Monoclinic Ga2Al4InP7 from first principles

This crystal was built from Ga2Al5P7 (Imm2; itself made from AlP by substitution) by replacing 20% of the Al by In in an ordered pattern.

Method
Structure relaxed by HSE06 in a DFT program. Relaxed separately: r2SCAN and the machine-learned potential PET-OMat-S.

Computing times, on virtual CPUs of a shared Intel Xeon server
Method | k-points | One run
HSE06 | 3×3×3 | 4.7 min on 1 CPU
r2SCAN | 6×6×6 | 3.4 min on 4 CPUs
PET-OMat-S | n/a | under 1 s on 1 CPU
One run is the wall time to compute the 14-atom cell from scratch, at fixed geometry with those k-points, plus any analysis of its bands, orbitals and charges, which differs between methods. Semilocal runs correct the energies, forces and stresses of HSE06 for a coarse k-mesh, and a single run's time leaves them out.

The formation energy's elemental references include orthorhombic P. The HSE06 k-mesh is coarse, which can put its gap about 0.1 eV off.

Structure
The crystal is monoclinic (Cm). Its primitive cell in POSCAR format:
Ga2Al4InP7
1.0
-3.9096 0 0
0 0.0015 -5.5311
1.9548 -13.694 -2.7618
In Al P Ga
1 4 7 2
Direct
0.3572 0.6421 0.7144
0.9313 0.067 0.8627
0.5026 0.4981 0.0053
0.0715 0.9303 0.143
0.6428 0.3589 0.2856
0.8571 0.3587 0.7143
0.4338 0.8235 0.8676
0.0012 0.2535 0.0023
0.5726 0.6818 0.1453
0.1417 0.1129 0.2834
0.713 0.5416 0.426
0.2808 0.9761 0.5615
0.2117 0.7892 0.4235
0.7827 0.2164 0.5653

Properties
Band gap (eV): HSE06 gives 2.03, r2SCAN gives 1.63
Formation energy (eV/atom): HSE06 gives −0.608, r2SCAN gives −0.622, PET-OMat-S gives −0.506
Volume per atom (Å³): HSE06 gives 21.15, r2SCAN gives 21.14, PET-OMat-S gives 21.57
Bulk modulus (GPa): PET-OMat-S gives 77

In HSE06 the gap is direct.

Stability
At 0 K, HSE06 finds no imaginary vibration at the zone centre. Its HSE06 energy of mixing from Ga2Al5P7 and Ga2In5P7 in the Imm2 structure is +4 meV/atom.